Relaxed structures: BaPdO3

In BaPdO3, a fraction x of the Pd atoms was replaced by Pt. Every composition used one cell of 10 atoms with 2 of these sites, and the atoms and the lattice relaxed.

BaPdO3 (P63mc), relaxed in r2SCAN (VASP):
{"group": "P6_3mc", "cell": {"a": 5.719, "c": 5.334}, "sites": [["Ba", "2b", "1/3", "2/3", 0.9999], ["O", "6c", 0.1528, 0.3055, 0.3998], ["Pd", "2a", 0, 0, 0.1517]]}

BaPdO3 (P63mc), relaxed in BLYP (SIESTA):
{"group": "P6_3mc", "cell": {"a": 5.85, "c": 5.506}, "sites": [["Ba", "2b", "1/3", "2/3", 0.0072], ["O", "6c", 0.1524, 0.3048, 0.3977], ["Pd", "2a", 0, 0, 0.1508]]}

BaPtO3 (P63mc), relaxed in r2SCAN (VASP):
{"group": "P6_3mc", "cell": {"a": 5.703, "c": 5.571}, "sites": [["Ba", "2b", "1/3", "2/3", 0.0192], ["O", "6c", 0.1508, 0.3016, 0.3951], ["Pt", "2a", 0, 0, 0.1466]]}

BaPtO3 (P63mc), relaxed in HSE06 (VASP):
{"group": "P6_3mc", "cell": {"a": 5.728, "c": 5.529}, "sites": [["Ba", "2b", "1/3", "2/3", 0.0292], ["O", "6c", 0.1486, 0.2972, 0.3926], ["Pt", "2a", 0, 0, 0.1441]]}
